Relaxed structures: CdPbSSe

In CdPbSSe, one Cd atom in 7 was replaced by Zn, Ga or In. All runs used one cell of 28 atoms, in which the atoms and the lattice relaxed.

Zn substituting for Cd in CdPbSSe (R3m), 1 in 7, relaxed in PBEsol (Quantum ESPRESSO):
{"group": "R3", "cell": {"a": 10.711, "c": 19.854}, "sites": [["Cd", "9b", 0.0505, 0.8096, 0.5911], ["Cd", "9b", 0.1427, 0.426, 0.9241], ["Pb", "3a", 0, 0, 0.4314], ["Pb", "9b", 0.0456, 0.8079, 0.098], ["Pb", "9b", 0.1394, 0.4291, 0.4304], ["S", "3a", 0, 0, 0.1884], ["S", "9b", 0.0423, 0.8191, 0.8577], ["S", "9b", 0.1425, 0.4283, 0.1884], ["Se", "3a", 0, 0, 0.67], ["Se", "9b", 0.0481, 0.8093, 0.3369], ["Se", "9b", 0.1491, 0.4405, 0.6702], ["Zn", "3a", 0, 0, 0.9192]]}

In substituting for Cd in CdPbSSe (R3m), 1 in 7, relaxed in PBEsol (Quantum ESPRESSO):
{"group": "R3", "cell": {"a": 10.76, "c": 20.007}, "sites": [["Cd", "9b", 0.0468, 0.2373, 0.4569], ["Cd", "9b", 0.143, 0.7135, 0.7899], ["In", "3a", 0, 0, 0.7886], ["Pb", "3a", 0, 0, 0.2832], ["Pb", "9b", 0.0488, 0.239, 0.9502], ["Pb", "9b", 0.1423, 0.7143, 0.2826], ["S", "3a", 0, 0, 0.5274], ["S", "9b", 0.0478, 0.2374, 0.1927], ["S", "9b", 0.1436, 0.7169, 0.5272], ["Se", "3a", 0, 0, 0.0421], ["Se", "9b", 0.05, 0.2411, 0.7095], ["Se", "9b", 0.1428, 0.7137, 0.0441]]}
